Relaxed structures: CuGeS3

In CuGeS3, every Ge atom was replaced by Ti, Sn or Pb. Each began in the structure of CuGeS3, and the atoms and the lattice relaxed within its symmetry.

CuGeS3 (P21/m), relaxed in rev-vdW-DF2 (VASP):
{"group": "P2_1/m", "cell": {"a": 6.561, "b": 3.446, "c": 9.287, "beta": 99.79}, "sites": [["Cu", "2e", 0.1771, 0.75, 0.1736], ["Ge", "2e", 0.2981, 0.75, 0.6939], ["S", "2e", 0.0583, 0.75, 0.8436], ["S", "2e", 0.2588, 0.25, 0.5365], ["S", "2e", 0.3991, 0.25, 0.1504]]}

CuTiS3 (P21/m), relaxed in rev-vdW-DF2 (VASP):
{"group": "P2_1/m", "cell": {"a": 6.034, "b": 3.6, "c": 8.585, "beta": 90.3}, "sites": [["Cu", "2e", 0.1375, 0.25, 0.857], ["S", "2e", 0.1063, 0.25, 0.1633], ["S", "2e", 0.2573, 0.75, 0.4887], ["S", "2e", 0.3804, 0.75, 0.8691], ["Ti", "2e", 0.4012, 0.25, 0.349]]}

CuPbS3 (P21/m), relaxed in rev-vdW-DF2 (VASP) (doubtful: the cell's symmetry or starting geometry may have kept it from a lower structure):
{"group": "P2_1/m", "cell": {"a": 6.923, "b": 3.803, "c": 9.429, "beta": 99.52}, "sites": [["Cu", "2e", 0.1424, 0.25, 0.9477], ["Pb", "2e", 0.438, 0.25, 0.3211], ["S", "2e", 0.0122, 0.75, 0.8309], ["S", "2e", 0.3029, 0.25, 0.5881], ["S", "2e", 0.3212, 0.75, 0.9387]]}

CuPbS3 (P21/m), held on the lattice of CuGeS3, relaxed in r2SCAN+rVV10 (VASP) (doubtful: a control may not isolate what it is meant to, or may not be quite as described):
{"group": "P2_1/m", "cell": {"a": 6.527, "b": 3.422, "c": 9.29, "beta": 99.67}, "sites": [["Cu", "2e", 0.117, 0.75, 0.1215], ["Pb", "2e", 0.4007, 0.75, 0.7524], ["S", "2e", 0.0587, 0.25, 0.2788], ["S", "2e", 0.2589, 0.25, 0.0007], ["S", "2e", 0.2907, 0.25, 0.4499]]}

CuPbS3 (P21/m), held on the lattice of CuGeS3, relaxed in rev-vdW-DF2 (VASP) (doubtful: a control may not isolate what it is meant to, or may not be quite as described):
{"group": "P2_1/m", "cell": {"a": 6.561, "b": 3.446, "c": 9.284, "beta": 99.8}, "sites": [["Cu", "2e", 0.1177, 0.75, 0.1193], ["Pb", "2e", 0.3972, 0.75, 0.751], ["S", "2e", 0.0605, 0.25, 0.2783], ["S", "2e", 0.2606, 0.25, 0.9985], ["S", "2e", 0.2938, 0.25, 0.4524]]}
